Rh4Fe (R-3m)

Rh4Fe was derived from Rh4Ni (R-3m) by replacing Ni by Fe.

VASP relaxed the cell in PBEsol, with PBE PAW potentials (Fe, Rh_pv), a 450 eV cutoff, Gaussian smearing of 0.1 eV. That geometry also served for r2SCAN (VASP) and rMS-RPBEl (VASP). A copy was also relaxed with the machine-learned potential PET-OMat-S.

Computing times, on virtual CPUs of a shared AMD EPYC server
Method | k-points | One run
PBEsol (VASP) | 16×16×16 | not given
r2SCAN (VASP) | 16×16×16 | not given
rMS-RPBEl (VASP) | 16×16×16 | not given
PET-OMat-S | n/a | under 1 s on 1 CPU
PBEsol+DMFT (w2dynamics) | 14×14×14 | 20 min on 8 CPUs
One run is the wall time to compute the 5-atom cell from scratch, at fixed geometry with those k-points, plus any analysis of its bands, orbitals and charges, which differs between methods. DMFT's k-points and times are for primitive cells, which can have fewer atoms, and one run covers its bands and all the iterations of its loop.

rMS-RPBEl is a regularised meta-GGA “made simple”, meant for molecules on metals. The density of states is a broadened average over interpolated bands, and can be 20% or more from the value at the Fermi level itself. The spins were started parallel, and another order may lie lower.

Property | Method and value
Formation energy (eV/atom) | PBEsol gives 0.008, PET-OMat-S gives 0.005
Spin moment per atom (μB) | PBEsol gives 0.52, r2SCAN gives 0.65, rMS-RPBEl gives 0.60
Volume per atom (Å³) | PBEsol gives 13.13, PET-OMat-S gives 13.69
Bulk modulus (GPa) | PET-OMat-S gives 174
Density of states at E_F (states/eV per atom) | PBEsol gives 1.29, r2SCAN gives 1.18, rMS-RPBEl gives 1.16

It has no band gap in PBEsol, and the states at the Fermi level are mainly Rh d. In Quantum ESPRESSO, PBEsol converged to another spin state. Dynamical mean-field theory (PBEsol+DMFT in w2dynamics; U = 6.6 eV and J = 0.82 eV on Fe d; U = 4.5 eV and J = 0.67 eV on Rh d) describes the paramagnet at 600 K. Such results depend on U and J. The paramagnet is a metal whose carriers scatter strongly off the large moments of Fe, so no mass enhancement is given. It has unscreened d moments of up to 2.2 μB.

A sample of this composition has been made, with a cell that fits Fm-3m (Baba et al., 2021).

At 0 K, PET-OMat-S finds no imaginary vibration in a supercell of 80 atoms.

data_Rh4Fe
_symmetry_space_group_name_H-M 'R-3m'
_symmetry_Int_Tables_number 166
_cell_length_a 2.657
_cell_length_b 2.657
_cell_length_c 32.216
_cell_angle_alpha 90
_cell_angle_beta 90
_cell_angle_gamma 120
loop_
_atom_site_label
_atom_site_fract_x
_atom_site_fract_y
_atom_site_fract_z
Fe1 0 0 0
Rh1 0 0 0.2004
Rh2 0 0 0.3973